Crystal record: RuCo2PtAl4 (R-3m)

The starting structure is that of IrCoAl2 (Fm-3m), with Ir replaced by equal parts of Ru and Pt in one ordered arrangement.

Our DFT code relaxed the cell in PBEsol, with our DFT code's soft PAW datasets, plane waves to 420 eV, Gaussian smearing of 0.1 eV. That geometry also served for the hybrid HSE06 (our DFT code). A copy was also relaxed with the machine-learned potential MACE-MPA-0 and r2SCAN (our DFT code).

Computing times, on virtual CPUs of a shared Intel Xeon server
Method | k-points | One run
PBEsol (our DFT code) | 10×10×10 | 88 s on 1 CPU
r2SCAN (our DFT code) | 10×10×10 | 86 s on 1 CPU
MS-PBEl (VASP) | 10×10×10 | not given
HSE06 (our DFT code) | 10×10×10 | 84 s on 12 CPUs
MACE-MPA-0 | n/a | under 1 s on 1 CPU
One run is the wall time to compute the 8-atom cell from scratch, at fixed geometry with those k-points, plus any analysis of its bands, orbitals and charges, which differs between methods.

The properties listed below are for a state with no moment on Co. HSE06 tends to make a metal's bands too wide and its moments too large, so a GGA is often nearer to measurement. The density of states is a broadened average over interpolated bands, and can be 20% or more from the value at the Fermi level itself.

Property | PBEsol | HSE06 | MACE-MPA-0 | r2SCAN
Formation energy (eV/atom) | −0.726 | n/a | −0.712 | −0.729
Volume per atom (Å³) | 12.50 | n/a | 12.86 | 12.55
Bulk modulus (GPa) | 202 | n/a | 186 | 205
Density of states at E_F (states/eV per atom) | 0.46 | 0.27 | n/a | 0.44
Shear modulus (GPa) | 96 | n/a | 81 | 106
Debye temperature from elasticity (K) | 476 | n/a | 441 | 501
Highest phonon at Γ (cm⁻¹) | 351 | n/a | 320 | 354

It has no band gap in PBEsol. It has none in HSE06 either.

At 0 K, PBEsol finds no imaginary vibration at the zone centre.

The crystal is trigonal (R-3m). Its primitive cell in extended XYZ format, in Å:
8
Lattice="4.1328 0 0 -2.0664 -3.5791 0 0 2.386 -6.7594" pbc="T T T"
Al 0 -2.386 -0.902
Al 2.066 1.193 -5.858
Al 2.066 -1.193 -4.173
Al 0 0 -2.586
Co 2.066 -1.193 -1.654
Co 0 0 -5.106
Ru 2.066 1.193 -3.38
Pt 0 0 0